Relaxed structures: InGaAlAs3

One point defect at a time was put into InGaAlAs3: As vacancy (next to 3 Al and 1 In); As-on-In antisite. The perfect cell has 24 atoms. Its lattice was held, and the atoms relaxed.

A neutral As vacancy (next to 3 Al and 1 In) in InGaAlAs3 (P3m1), 24-atom cell, spin-polarized, relaxed in PBEsol (VASP):
{"group": "P3m1", "cell": {"a": 8.216, "c": 10.076}, "sites": [["Al", "1b", "1/3", "2/3", 0.763], ["Al", "3d", 0.3449, 0.1724, 0.7437], ["As", "1b", "1/3", "2/3", 0.0126], ["As", "1c", "2/3", "1/3", 0.313], ["As", "3d", 0.0068, 0.5034, 0.6682], ["As", "3d", 0.1481, 0.2962, 0.3305], ["As", "3d", 0.3279, 0.164, 0.9901], ["Ga", "1c", "2/3", "1/3", 0.0674], ["Ga", "3d", 0.163, 0.326, 0.084], ["In", "1a", 0, 0, 0.5131], ["In", "3d", 0.011, 0.5055, 0.4006]]}

A neutral As-on-In antisite in InGaAlAs3 (P3m1), 24-atom cell, relaxed in PBEsol (VASP):
{"group": "P3m1", "cell": {"a": 8.216, "c": 10.076}, "sites": [["Al", "1b", "1/3", "2/3", 0.7554], ["Al", "3d", 0.3319, 0.166, 0.7567], ["As", "1a", 0, 0, 0.4135], ["As", "1a", 0, 0, 0.6876], ["As", "1b", "1/3", "2/3", 0.9999], ["As", "1c", "2/3", "1/3", 0.3205], ["As", "3d", 0.1645, 0.3289, 0.3166], ["As", "3d", 0.3356, 0.1678, 0.0004], ["As", "3d", 0.5001, 0.0001, 0.6811], ["Ga", "1c", "2/3", "1/3", 0.0788], ["Ga", "3d", 0.1661, 0.3322, 0.0729], ["In", "3d", 0.5006, 0.0013, 0.4203]]}
